Relaxed structures: Ta2GaC

In Ta2GaC, one Ga atom in 8 was replaced by Li, Ni or As. All runs used one cell of 32 atoms, in which the atoms and the lattice relaxed.

Li substituting for Ga in Ta2GaC (P63/mmc), 1 in 8, relaxed in r2SCAN:
{"group": "P-6m2", "cell": {"a": 6.201, "c": 13.653}, "sites": [["C", "2h", "1/3", "2/3", 0.2497], ["C", "6n", 0.3355, 0.1678, 0.2512], ["Ga", "1f", "2/3", "1/3", 0.5], ["Ga", "3j", 0.0098, 0.5049, 0], ["Ga", "3k", 0.1654, 0.3308, 0.5], ["Li", "1a", 0, 0, 0], ["Ta", "2g", 0, 0, 0.3416], ["Ta", "2i", "2/3", "1/3", 0.1588], ["Ta", "6n", 0.1658, 0.3315, 0.1622], ["Ta", "6n", 0.5002, 0.0004, 0.3419]]}

Li substituting for Ga in Ta2GaC (P63/mmc), 1 in 8, relaxed in PBEsol:
{"group": "P-6m2", "cell": {"a": 6.181, "c": 13.57}, "sites": [["C", "2h", "1/3", "2/3", 0.2499], ["C", "6n", 0.3353, 0.1677, 0.2513], ["Ga", "1f", "2/3", "1/3", 0.5], ["Ga", "3j", 0.0079, 0.5039, 0], ["Ga", "3k", 0.1654, 0.3308, 0.5], ["Li", "1a", 0, 0, 0], ["Ta", "2g", 0, 0, 0.3412], ["Ta", "2i", "2/3", "1/3", 0.1596], ["Ta", "6n", 0.1659, 0.3318, 0.1625], ["Ta", "6n", 0.5002, 0.0004, 0.3417]]}

Li substituting for Ga in Ta2GaC (P63/mmc), 1 in 8, relaxed in r2SCAN+rVV10:
{"group": "P-6m2", "cell": {"a": 6.184, "c": 13.622}, "sites": [["C", "2h", "1/3", "2/3", 0.2496], ["C", "6n", 0.3355, 0.1678, 0.2512], ["Ga", "1f", "2/3", "1/3", 0.5], ["Ga", "3j", 0.0096, 0.5048, 0], ["Ga", "3k", 0.1655, 0.331, 0.5], ["Li", "1a", 0, 0, 0], ["Ta", "2g", 0, 0, 0.3418], ["Ta", "2i", "2/3", "1/3", 0.1585], ["Ta", "6n", 0.1658, 0.3315, 0.1618], ["Ta", "6n", 0.5002, 0.0004, 0.3421]]}

Li substituting for Ga in Ta2GaC (P63/mmc), 1 in 8, relaxed in HSE06:
{"group": "P-6m2", "cell": {"a": 6.19, "c": 13.682}, "sites": [["C", "2h", "1/3", "2/3", 0.2497], ["C", "6n", 0.3352, 0.1676, 0.2512], ["Ga", "1f", "2/3", "1/3", 0.5], ["Ga", "3j", 0.0084, 0.5042, 0], ["Ga", "3k", 0.1653, 0.3307, 0.5], ["Li", "1a", 0, 0, 0], ["Ta", "2g", 0, 0, 0.3408], ["Ta", "2i", "2/3", "1/3", 0.1599], ["Ta", "6n", 0.1658, 0.3316, 0.1628], ["Ta", "6n", 0.5002, 0.0004, 0.3411]]}

Ni substituting for Ga in Ta2GaC (P63/mmc), 1 in 8, relaxed in r2SCAN:
{"group": "P-6m2", "cell": {"a": 6.216, "c": 13.491}, "sites": [["C", "2h", "1/3", "2/3", 0.2469], ["C", "6n", 0.3344, 0.1672, 0.2492], ["Ga", "1f", "2/3", "1/3", 0.5], ["Ga", "3j", 0.502, 0.004, 0], ["Ga", "3k", 0.1647, 0.3293, 0.5], ["Ni", "1a", 0, 0, 0], ["Ta", "2g", 0, 0, 0.339], ["Ta", "2i", "2/3", "1/3", 0.1601], ["Ta", "6n", 0.0011, 0.5005, 0.3406], ["Ta", "6n", 0.1648, 0.3297, 0.1582]]}

Ni substituting for Ga in Ta2GaC (P63/mmc), 1 in 8, relaxed in PBEsol:
{"group": "P-6m2", "cell": {"a": 6.19, "c": 13.424}, "sites": [["C", "2h", "1/3", "2/3", 0.247], ["C", "6n", 0.3343, 0.1671, 0.2492], ["Ga", "1f", "2/3", "1/3", 0.5], ["Ga", "3j", 0.5021, 0.0042, 0], ["Ga", "3k", 0.1649, 0.3299, 0.5], ["Ni", "1a", 0, 0, 0], ["Ta", "2g", 0, 0, 0.3389], ["Ta", "2i", "2/3", "1/3", 0.1602], ["Ta", "6n", 0.001, 0.5005, 0.3402], ["Ta", "6n", 0.1648, 0.3296, 0.1583]]}

Ni substituting for Ga in Ta2GaC (P63/mmc), 1 in 8, relaxed in r2SCAN+rVV10:
{"group": "P-6m2", "cell": {"a": 6.199, "c": 13.459}, "sites": [["C", "2h", "1/3", "2/3", 0.2468], ["C", "6n", 0.3344, 0.1672, 0.2492], ["Ga", "1f", "2/3", "1/3", 0.5], ["Ga", "3j", 0.5019, 0.0039, 0], ["Ga", "3k", 0.1647, 0.3294, 0.5], ["Ni", "1a", 0, 0, 0], ["Ta", "2g", 0, 0, 0.3392], ["Ta", "2i", "2/3", "1/3", 0.1598], ["Ta", "6n", 0.0011, 0.5005, 0.3408], ["Ta", "6n", 0.1648, 0.3297, 0.1578]]}

Ni substituting for Ga in Ta2GaC (P63/mmc), 1 in 8, relaxed in HSE06:
{"group": "P-6m2", "cell": {"a": 6.203, "c": 13.534}, "sites": [["C", "2h", "1/3", "2/3", 0.2469], ["C", "6n", 0.3346, 0.1673, 0.2492], ["Ga", "1f", "2/3", "1/3", 0.5], ["Ga", "3j", 0.5012, 0.0025, 0], ["Ga", "3k", 0.1645, 0.3289, 0.5], ["Ni", "1a", 0, 0, 0], ["Ta", "2g", 0, 0, 0.3381], ["Ta", "2i", "2/3", "1/3", 0.1608], ["Ta", "6n", 0.0008, 0.5004, 0.3398], ["Ta", "6n", 0.1648, 0.3297, 0.1593]]}

As substituting for Ga in Ta2GaC (P63/mmc), 1 in 8, relaxed in r2SCAN:
{"group": "P-6m2", "cell": {"a": 6.268, "c": 13.324}, "sites": [["As", "1a", 0, 0, 0], ["C", "2h", "1/3", "2/3", 0.2468], ["C", "6n", 0.3319, 0.1659, 0.2488], ["Ga", "1f", "2/3", "1/3", 0.5], ["Ga", "3j", 0.5053, 0.0106, 0], ["Ga", "3k", 0.1675, 0.3351, 0.5], ["Ta", "2g", 0, 0, 0.34], ["Ta", "2i", "2/3", "1/3", 0.1589], ["Ta", "6n", 0.0001, 0.5001, 0.3389], ["Ta", "6n", 0.1649, 0.3298, 0.1564]]}

As substituting for Ga in Ta2GaC (P63/mmc), 1 in 8, relaxed in PBEsol:
{"group": "P-6m2", "cell": {"a": 6.234, "c": 13.29}, "sites": [["As", "1a", 0, 0, 0], ["C", "2h", "1/3", "2/3", 0.2471], ["C", "6n", 0.3321, 0.166, 0.249], ["Ga", "1f", "2/3", "1/3", 0.5], ["Ga", "3j", 0.505, 0.0101, 0], ["Ga", "3k", 0.1674, 0.3349, 0.5], ["Ta", "2g", 0, 0, 0.3399], ["Ta", "2i", "2/3", "1/3", 0.1592], ["Ta", "6n", 0.0001, 0.5001, 0.3389], ["Ta", "6n", 0.165, 0.33, 0.1569]]}

As substituting for Ga in Ta2GaC (P63/mmc), 1 in 8, relaxed in r2SCAN+rVV10:
{"group": "P-6m2", "cell": {"a": 6.25, "c": 13.297}, "sites": [["As", "1a", 0, 0, 0], ["C", "2h", "1/3", "2/3", 0.2469], ["C", "6n", 0.3318, 0.1659, 0.2488], ["Ga", "1f", "2/3", "1/3", 0.5], ["Ga", "3j", 0.5052, 0.0105, 0], ["Ga", "3k", 0.1675, 0.3351, 0.5], ["Ta", "2g", 0, 0, 0.3403], ["Ta", "2i", "2/3", "1/3", 0.1586], ["Ta", "6n", 0.0001, 0.5001, 0.3392], ["Ta", "6n", 0.165, 0.3299, 0.1561]]}

As substituting for Ga in Ta2GaC (P63/mmc), 1 in 8, relaxed in HSE06:
{"group": "P-6m2", "cell": {"a": 6.256, "c": 13.344}, "sites": [["As", "1a", 0, 0, 0], ["C", "2h", "1/3", "2/3", 0.2467], ["C", "6n", 0.3314, 0.1657, 0.2486], ["Ga", "1f", "2/3", "1/3", 0.5], ["Ga", "3j", 0.5058, 0.0115, 0], ["Ga", "3k", 0.1678, 0.3356, 0.5], ["Ta", "2g", 0, 0, 0.3393], ["Ta", "2i", "2/3", "1/3", 0.1597], ["Ta", "6n", 0.0001, 0.5001, 0.3379], ["Ta", "6n", 0.1648, 0.3296, 0.157]]}
